Tetragonal CuPd5As from first principles

This crystal was modelled from PtPd5As (P4/mmm) by replacing Pt by Cu.

How was it computed?
r2SCAN: meta-GGA DFT (our DFT code), gave the structure
PBEsol: plane-wave DFT (our DFT code), relaxed for itself

Computing times, on virtual CPUs of a shared AMD EPYC server
Method | k-points | One run
r2SCAN (our DFT code) | 10×10×6 | 84 s on 1 CPU
PBEsol (our DFT code) | 10×10×6 | 56 s on 1 CPU
MS-B86bl (VASP) | 10×10×6 | not given
HSE06 (our DFT code) | 8×8×5 | 58 s on 6 CPUs
One run is the wall time to compute the 7-atom cell from scratch, at fixed geometry with those k-points, plus any analysis of its bands, orbitals and charges, which differs between methods.

The resistivity is only the part that phonons cause in a perfect, ordered crystal, by the Boltzmann equation with harmonic phonons and no thermal expansion. In tests, half of 74 compounds measured 1.1 to 2 times r2SCAN's value, or 1.2 to 2.1 times PBEsol's, in part from their defects. A quarter measured more, carbides often several times as much, and a few about a third less than was computed. The mean over directions is the inverse of the mean conductivity, and is near a polycrystal's value.

Where are the atoms?
The crystal is tetragonal (P4/mmm). Its primitive cell in JSON:
{"lattice_angstrom": [[3.9542, 0.0, 0.0], [0.0, 3.9542, 0.0], [0.0, 0.0, 6.8038]], "species": ["As", "Pd", "Pd", "Pd", "Pd", "Pd", "Cu"], "fractional": [[0.0, 0.0, 0.5], [0.0, 0.0, 0.0], [0.0, 0.5, 0.2788], [0.0, 0.5, 0.7212], [0.5, 0.0, 0.2788], [0.5, 0.0, 0.7212], [0.5, 0.5, 0.0]]}

What does the calculation predict?
Property | r2SCAN | PBEsol
Formation energy (eV/atom) | −0.252 | −0.233
Volume per atom (Å³) | 15.20 | 14.86
Resistivity from phonons at 300 K (mean over directions), in μΩ cm | 8.64 | 9.05
Bulk modulus (GPa) | n/a | 180

It has no band gap in r2SCAN. It has none in HSE06 either.

What is known of its stability?
At 0 K, r2SCAN finds no imaginary vibration in a supercell of 126 atoms.